Relaxed structures: TaO

In TaO, every O atom was replaced by S or Se. Each began in the structure of TaO, and the atoms and the lattice relaxed within its symmetry.

TaO (R-3m), relaxed in WC (Quantum ESPRESSO):
{"group": "R-3m", "cell": {"a": 2.802, "c": 9.613}, "sites": [["O", "3a", 0, 0, 0], ["Ta", "3b", 0, 0, 0.5]]}

TaO (R-3m), relaxed in SCAN+rVV10 (VASP):
{"group": "R-3m", "cell": {"a": 2.784, "c": 9.701}, "sites": [["O", "3a", 0, 0, 0], ["Ta", "3b", 0, 0, 0.5]]}

TaO (R-3m), relaxed in AM05 (SIESTA):
{"group": "R-3m", "cell": {"a": 2.797, "c": 9.6}, "sites": [["O", "3a", 0, 0, 0], ["Ta", "3b", 0, 0, 0.5]]}

TaS (R-3m), unstable to distortion according to a learned potential, relaxed in r2SCAN (our DFT code):
{"group": "R-3m", "cell": {"a": 3.099, "c": 11.275}, "sites": [["S", "3a", 0, 0, 0], ["Ta", "3b", 0, 0, 0.5]]}

TaS (R-3m), unstable to distortion according to a learned potential, relaxed in PBEsol (our DFT code):
{"group": "R-3m", "cell": {"a": 3.06, "c": 11.224}, "sites": [["S", "3a", 0, 0, 0], ["Ta", "3b", 0, 0, 0.5]]}

TaS (R-3m), unstable to distortion according to a learned potential, relaxed in SCAN+rVV10 (VASP):
{"group": "R-3m", "cell": {"a": 3.07, "c": 11.274}, "sites": [["S", "3a", 0, 0, 0], ["Ta", "3b", 0, 0, 0.5]]}

TaS (R-3m), unstable to distortion according to a learned potential, relaxed in HSE06 (our DFT code):
{"group": "R-3m", "cell": {"a": 3.08, "c": 11.255}, "sites": [["S", "3a", 0, 0, 0], ["Ta", "3b", 0, 0, 0.5]]}

TaS (R-3m), unstable to distortion according to a learned potential, relaxed in AM05 (SIESTA):
{"group": "R-3m", "cell": {"a": 3.051, "c": 11.206}, "sites": [["S", "3a", 0, 0, 0], ["Ta", "3b", 0, 0, 0.5]]}
